Relaxed structures: BaPbHfZrO6

In BaPbHfZrO6, every Pb atom was replaced by Mg, Ca or Sr. Each began in the structure of BaPbHfZrO6, and the atoms and the lattice relaxed within its symmetry.

BaCaHfZrO6 (Pmmm), held on the lattice of BaPbHfZrO6, relaxed in PBEsol (GPAW):
{"group": "Pmmm", "cell": {"a": 4.153, "b": 5.87, "c": 5.871}, "sites": [["Ba", "1e", 0, 0.5, 0], ["Ca", "1c", 0, 0, 0.5], ["Hf", "1b", 0.5, 0, 0], ["O", "1a", 0, 0, 0], ["O", "1g", 0, 0.5, 0.5], ["O", "4v", 0.5, 0.2458, 0.2537], ["Zr", "1h", 0.5, 0.5, 0.5]]}
